Crystal record: CsReS4 (I41/amd)

This crystal was derived from CsReO4 (I41/amd) by replacing O by S.

We optimised the atoms and lattice with plane-wave PBE in VASP, keeping the symmetry. We then ran the hybrid HSE06 (VASP) on the result. For comparison we relaxed it with the machine-learned potential MACE-MPA-0+D3(BJ).

Computing times, on virtual CPUs of a shared server
Method | k-points | One run
PBE (VASP) | 4×4×4 | 13 min on 1 CPU
HSE06 (VASP) | 2×2×2 | 4.9 min on 2 CPUs
MACE-MPA-0+D3(BJ) | n/a | under 1 s on 1 CPU
One run is the wall time to compute the 12-atom cell from scratch, at fixed geometry with those k-points, plus any analysis of its bands, orbitals and charges, which differs between methods.

A machine-learned potential finds that this structure, once disturbed, distorts and gains at least 27 meV per atom. Spin-orbit coupling is left out of the properties listed below, though the crystal holds Re. The formation energy's elemental references include the S8 molecule.

The crystal is tetragonal (I41/amd). Its primitive cell in extended XYZ format, in Å:
12
Lattice="0 -6.7888 0 -6.7888 0 0 3.3944 -3.3944 -9.5146" pbc="T T T"
S 0 -5.152 -3.51
S 1.758 -6.789 -8.268
S -1.758 -6.789 -8.268
S -3.394 -1.637 -1.247
S -3.394 -5.152 -1.247
S -1.758 -3.394 -6.004
S 1.758 -3.394 -6.004
S 0 -1.637 -3.51
Cs -3.394 -6.789 -4.757
Cs 0 0 0
Re -3.394 -3.394 0
Re 0 -3.394 -4.757

Band gap (eV): PBE gives 1.17, HSE06 gives 1.81
Formation energy (eV/atom): PBE gives −0.577, MACE-MPA-0+D3(BJ) gives −0.629
Volume per atom (Å³): PBE gives 36.54, MACE-MPA-0+D3(BJ) gives 31.97
Bulk modulus (GPa): MACE-MPA-0+D3(BJ) gives 20
Harmonic-mean electron mass (m_e): PBE gives 0.953

In PBE the gap is indirect; the valence edge is mainly S p; the conduction edge is mainly Re d and S p.

At 0 K, PBE finds it unstable, with imaginary vibration at the zone centre (down to 28i cm⁻¹).